Trigonal ScHI2 from first principles

ScHI2 was built from LaHI2 (R3m) by replacing La by Sc.

Method
rVV10: plane-wave DFT (VASP), gave the structure
HSE06+D3(BJ): hybrid DFT (our DFT code), at the rVV10 geometry
rVV10+SOC: plane-wave DFT (VASP), at the rVV10 geometry
r2SCAN+D3(BJ): meta-GGA DFT (our DFT code), relaxed for itself

Computing times, on virtual CPUs of a shared AMD EPYC server
Method | k-points | One run
rVV10 (VASP) | 10×10×10 | not given
rVV10+SOC (VASP) | 10×10×10 | not given
r2SCAN+D3(BJ) (our DFT code) | 10×10×10 | 46 s on 1 CPU
mTASK (VASP) | 10×10×10 | not given
HSE06+D3(BJ) (our DFT code) | 10×10×10 | 4.1 min on 8 CPUs
HSE06+D3(BJ) (VASP) | 6×6×6 | not given
RPA@r2SCAN (VASP) | n/a | not given
HSE06+BSE (VASP) | 7×7×7 | not given
One run is the wall time to compute the 4-atom cell from scratch, at fixed geometry with those k-points, plus any analysis of its bands, orbitals and charges, which differs between methods. The time of a method with +BSE in its name includes its semilocal bands and screening, but not the run whose gap it borrows. The RPA's time for a cell covers about twenty starts of its program, on the primitive cell and several k-meshes, which count as one run.

The formation energy's elemental references include the I2 molecule. The geometry comes from the rVV10 functional, which tends to make lattice constants too large, by up to about 3%.

Properties
Property | rVV10 | HSE06+D3(BJ) | rVV10+SOC | r2SCAN+D3(BJ)
Band gap (eV) | 1.88 | 2.74 | 1.72 | 2.26
Formation energy (eV/atom) | −1.228 | n/a | n/a | −1.331
Volume per atom (Å³) | 24.24 | n/a | n/a | 23.70
Bulk modulus (GPa) | n/a | n/a | n/a | 29
Harmonic-mean electron mass (m_e) | 1.048 | 1.015 | 1.036 | 1.069
Harmonic-mean hole mass (m_e) | n/a | 1.29 | 1.11 | 1.17
Shear modulus (GPa) | n/a | n/a | n/a | 16

In rVV10 the gap is indirect; the valence edge is mainly I p and H s; the conduction edge is mainly Sc d. mTASK in the program VASP disagrees on the harmonic-mean electron mass, giving 1.452 m_e. Excitons were added by the Bethe-Salpeter equation (HSE06+BSE, in VASP), on r2SCAN bands moved rigidly to the gap of HSE06+D3(BJ). In tests, such excitons' binding energies lay 10 to 90% above those of published calculations. The ions are held still. In a polar crystal their screening weakens the real binding, at times severalfold if it is well under 1 eV. The equation's k-mesh and limited bands can put its refractive index 5% off, or 10% near the absorption edge. HSE06's gap is often 1 to 3 eV too narrow in a wide-gap crystal, and about 1 eV in a thin film, which puts the excitons too low by as much, and an index up to 15% too high. In HSE06+BSE, the lowest direct exciton's binding energy is 0.33 eV, the lowest bright exciton's energy is 2.73 eV and the mean refractive index at 589 nm is 3.06. The binding energy counts from the smallest direct gap, and that exciton is bright.

Stability
At 0 K, rVV10 in our DFT code finds no imaginary vibration at the zone centre. The RPA's numerical error is about 5 meV per atom in a crystal with a clear gap and 15 in one without, or at times three times that, so it doesn't resolve smaller differences. In RPA@r2SCAN (VASP), at the rVV10 geometry and so with some strain energy, this crystal's formation energy from the elements is −1.218 eV/atom.

Structure
The crystal is trigonal, R3m (No. 160, hexagonal axes), with a = 3.841 Å, c = 22.768 Å. Its sites are H 3a (0, 0, 2/3); I 3a (0, 0, 0.4232), 3a (0, 0, 0.2435); Sc 3a (0, 0, 0.9999).